Relaxed structures: AuCuS

In AuCuS, every Cu atom was replaced by Li, Na, In or Hg. Each began in the structure of AuCuS, and the atoms and the lattice relaxed within its symmetry.

AuCuS (Cmcm), relaxed in optPBE-vdW (VASP):
{"group": "Cmcm", "cell": {"a": 4.029, "b": 7.066, "c": 8.186}, "sites": [["Au", "4a", 0, 0, 0], ["Cu", "4c", 0, 0.4937, 0.25], ["S", "4c", 0, 0.1735, 0.75]]}

AuCuS (Cmcm), relaxed in PBE0 (VASP):
{"group": "Cmcm", "cell": {"a": 4.062, "b": 6.978, "c": 8.155}, "sites": [["Au", "4a", 0, 0, 0], ["Cu", "4c", 0, 0.4986, 0.75], ["S", "4c", 0, 0.1643, 0.25]]}

AuNaS (Cmcm), relaxed in PBE0 (VASP):
{"group": "Cmcm", "cell": {"a": 5.548, "b": 6.974, "c": 7.381}, "sites": [["Au", "4a", 0, 0, 0], ["Na", "4c", 0, 0.3848, 0.75], ["S", "4c", 0, 0.1987, 0.25]]}

AuHgS (Cmcm), unstable to distortion according to a learned potential, relaxed in optPBE-vdW (VASP):
{"group": "Cmcm", "cell": {"a": 4.115, "b": 11.2, "c": 6.889}, "sites": [["Au", "4a", 0, 0, 0], ["Hg", "4c", 0, 0.384, 0.75], ["S", "4c", 0, 0.1444, 0.75]]}

AuHgS (Cmcm), unstable to distortion according to a learned potential, relaxed in r2SCAN (VASP):
{"group": "Cmcm", "cell": {"a": 4.149, "b": 10.977, "c": 6.583}, "sites": [["Au", "4a", 0, 0, 0], ["Hg", "4c", 0, 0.3898, 0.75], ["S", "4c", 0, 0.151, 0.75]]}

AuNaS (Cmcm), held on the lattice of AuCuS, relaxed in PBEsol (VASP):
{"group": "Cmcm", "cell": {"a": 3.875, "b": 6.985, "c": 7.924}, "sites": [["Au", "4a", 0, 0, 0], ["Na", "4c", 0, 0.4947, 0.75], ["S", "4c", 0, 0.1696, 0.75]]}

AuNaS (Cmcm), held on the lattice of AuCuS, relaxed in r2SCAN (VASP):
{"group": "Cmcm", "cell": {"a": 3.938, "b": 6.998, "c": 8.078}, "sites": [["Au", "4a", 0, 0, 0], ["Na", "4c", 0, 0.4897, 0.75], ["S", "4c", 0, 0.1624, 0.75]]}
